Relaxed structures: FeCo2Ge

In FeCo2Ge, one Co atom in 16 was replaced by Ag, Cd or Pb. All runs used one cell of 32 atoms, in which the atoms and the lattice relaxed.

Ag substituting for Co in FeCo2Ge (Fm-3m), 1 in 16, spin-polarized, relaxed in r2SCAN:
{"group": "F-43m", "cell": {"a": 11.489}, "sites": [["Ag", "4a", 0, 0, 0], ["Co", "4b", 0, 0, 0.5], ["Co", "4c", 0.25, 0.25, 0.25], ["Co", "4d", 0.25, 0.25, 0.75], ["Co", "24f", 0, 0, 0.2516], ["Co", "24g", 0.0002, 0.25, 0.75], ["Fe", "16e", 0.1243, 0.1243, 0.6243], ["Fe", "16e", 0.1288, 0.1288, 0.1288], ["Ge", "16e", 0.1247, 0.1247, 0.3753], ["Ge", "16e", 0.1293, 0.1293, 0.8707]]}

Ag substituting for Co in FeCo2Ge (Fm-3m), 1 in 16, spin-polarized, relaxed in PBEsol:
{"group": "F-43m", "cell": {"a": 11.381}, "sites": [["Ag", "4a", 0, 0, 0], ["Co", "4b", 0, 0, 0.5], ["Co", "4c", 0.25, 0.25, 0.25], ["Co", "4d", 0.25, 0.25, 0.75], ["Co", "24f", 0, 0, 0.2512], ["Co", "24g", 0.0006, 0.25, 0.75], ["Fe", "16e", 0.1239, 0.1239, 0.6239], ["Fe", "16e", 0.1296, 0.1296, 0.1296], ["Ge", "16e", 0.1244, 0.1244, 0.3756], ["Ge", "16e", 0.1293, 0.1293, 0.8707]]}

Ag substituting for Co in FeCo2Ge (Fm-3m), 1 in 16, spin-polarized, relaxed in r2SCAN+rVV10:
{"group": "F-43m", "cell": {"a": 11.452}, "sites": [["Ag", "4a", 0, 0, 0], ["Co", "4b", 0, 0, 0.5], ["Co", "4c", 0.25, 0.25, 0.25], ["Co", "4d", 0.25, 0.25, 0.75], ["Co", "24f", 0, 0, 0.2516], ["Co", "24g", 0.0002, 0.25, 0.75], ["Fe", "16e", 0.1243, 0.1243, 0.6243], ["Fe", "16e", 0.1287, 0.1287, 0.1287], ["Ge", "16e", 0.1247, 0.1247, 0.3753], ["Ge", "16e", 0.1292, 0.1292, 0.8708]]}

Cd substituting for Co in FeCo2Ge (Fm-3m), 1 in 16, spin-polarized, relaxed in r2SCAN:
{"group": "F-43m", "cell": {"a": 11.526}, "sites": [["Cd", "4a", 0, 0, 0], ["Co", "4b", 0, 0, 0.5], ["Co", "4c", 0.25, 0.25, 0.25], ["Co", "4d", 0.25, 0.25, 0.75], ["Co", "24f", 0, 0, 0.2507], ["Co", "24g", 0.0001, 0.25, 0.25], ["Fe", "16e", 0.1239, 0.1239, 0.6239], ["Fe", "16e", 0.1296, 0.1296, 0.1296], ["Ge", "16e", 0.1245, 0.1245, 0.3755], ["Ge", "16e", 0.1313, 0.1313, 0.8687]]}

Cd substituting for Co in FeCo2Ge (Fm-3m), 1 in 16, spin-polarized, relaxed in PBEsol:
{"group": "F-43m", "cell": {"a": 11.407}, "sites": [["Cd", "4a", 0, 0, 0], ["Co", "4b", 0, 0, 0.5], ["Co", "4c", 0.25, 0.25, 0.25], ["Co", "4d", 0.25, 0.25, 0.75], ["Co", "24f", 0, 0, 0.2496], ["Co", "24g", 0.0004, 0.25, 0.75], ["Fe", "16e", 0.123, 0.123, 0.623], ["Fe", "16e", 0.1305, 0.1305, 0.1305], ["Ge", "16e", 0.1242, 0.1242, 0.3758], ["Ge", "16e", 0.1317, 0.1317, 0.8683]]}

Cd substituting for Co in FeCo2Ge (Fm-3m), 1 in 16, spin-polarized, relaxed in r2SCAN+rVV10:
{"group": "F-43m", "cell": {"a": 11.489}, "sites": [["Cd", "4a", 0, 0, 0], ["Co", "4b", 0, 0, 0.5], ["Co", "4c", 0.25, 0.25, 0.25], ["Co", "4d", 0.25, 0.25, 0.75], ["Co", "24f", 0, 0, 0.2506], ["Co", "24g", 0.0001, 0.25, 0.25], ["Fe", "16e", 0.1239, 0.1239, 0.6239], ["Fe", "16e", 0.1295, 0.1295, 0.1295], ["Ge", "16e", 0.1245, 0.1245, 0.3755], ["Ge", "16e", 0.1312, 0.1312, 0.8688]]}

Pb substituting for Co in FeCo2Ge (Fm-3m), 1 in 16, spin-polarized, relaxed in r2SCAN:
{"group": "F-43m", "cell": {"a": 11.62}, "sites": [["Co", "4b", 0, 0, 0.5], ["Co", "4c", 0.25, 0.25, 0.25], ["Co", "4d", 0.25, 0.25, 0.75], ["Co", "24f", 0, 0, 0.2507], ["Co", "24g", 0.0001, 0.25, 0.25], ["Fe", "16e", 0.1228, 0.1228, 0.6228], ["Fe", "16e", 0.1314, 0.1314, 0.1314], ["Ge", "16e", 0.1245, 0.1245, 0.3755], ["Ge", "16e", 0.1359, 0.1359, 0.8641], ["Pb", "4a", 0, 0, 0]]}

Pb substituting for Co in FeCo2Ge (Fm-3m), 1 in 16, spin-polarized, relaxed in PBEsol:
{"group": "F-43m", "cell": {"a": 11.478}, "sites": [["Co", "4b", 0, 0, 0.5], ["Co", "4c", 0.25, 0.25, 0.25], ["Co", "4d", 0.25, 0.25, 0.75], ["Co", "24f", 0, 0, 0.2518], ["Co", "24g", 0.0001, 0.25, 0.75], ["Fe", "16e", 0.1221, 0.1221, 0.6221], ["Fe", "16e", 0.1317, 0.1317, 0.1317], ["Ge", "16e", 0.1242, 0.1242, 0.3758], ["Ge", "16e", 0.1362, 0.1362, 0.8638], ["Pb", "4a", 0, 0, 0]]}

Pb substituting for Co in FeCo2Ge (Fm-3m), 1 in 16, spin-polarized, relaxed in r2SCAN+rVV10:
{"group": "F-43m", "cell": {"a": 11.58}, "sites": [["Co", "4b", 0, 0, 0.5], ["Co", "4c", 0.25, 0.25, 0.25], ["Co", "4d", 0.25, 0.25, 0.75], ["Co", "24f", 0, 0, 0.2507], ["Co", "24g", 0.0001, 0.25, 0.25], ["Fe", "16e", 0.1228, 0.1228, 0.6228], ["Fe", "16e", 0.1314, 0.1314, 0.1314], ["Ge", "16e", 0.1245, 0.1245, 0.3755], ["Ge", "16e", 0.1357, 0.1357, 0.8643], ["Pb", "4a", 0, 0, 0]]}
